PtTi3Si4 (Amm2)

This crystal was modelled from PtNi3Si4 (Amm2; itself made from NiSi by substitution) by replacing Ni by Ti.

How was it computed?
The geometry is from PBEsol (420 eV cutoff) under symmetry constraints. Values from the machine-learned potential MACE-MPA-0 follow a separate relaxation.

Computing times, on virtual CPUs of a shared Intel Xeon (Granite Rapids) server
Method | k-points | One run
PBEsol | 11×7×7 | 98 s on 1 CPU
r2SCAN | 11×7×7 | 61 s on 1 CPU
MACE-MPA-0 | n/a | under 1 s on 1 CPU
One run is the wall time to compute the 8-atom cell from scratch, at fixed geometry with those k-points, plus any analysis of its bands, orbitals and charges, which differs between methods.

The density of states is a broadened average over interpolated bands, and can be 20% or more from the value at the Fermi level itself.

Where are the atoms?
data_PtTi3Si4
_symmetry_space_group_name_H-M 'Amm2'
_symmetry_Int_Tables_number 38
_cell_length_a 3.358
_cell_length_b 6.246
_cell_length_c 10.876
_cell_angle_alpha 90
_cell_angle_beta 90
_cell_angle_gamma 90
loop_
_atom_site_label
_atom_site_fract_x
_atom_site_fract_y
_atom_site_fract_z
Si1 0 0 0.0508
Si2 0.5 0.2546 0.4353
Si3 0 0 0.5708
Ti1 0.5 0.2316 0.1795
Ti2 0 0 0.8081
Pt1 0 0 0.3407

What does the calculation predict?
Property | Method and value
Formation energy (eV/atom) | PBEsol gives −0.615, MACE-MPA-0 gives −0.559
Volume per atom (Å³) | PBEsol gives 14.26, MACE-MPA-0 gives 14.25
Bulk modulus (GPa) | MACE-MPA-0 gives 124
Density of states at E_F (states/eV per atom) | PBEsol gives 0.62

It has no band gap in PBEsol, and the states at the Fermi level are mainly Ti d.

What is known of its stability?
At 0 K, MACE-MPA-0 finds no imaginary vibration in a supercell of 16 atoms.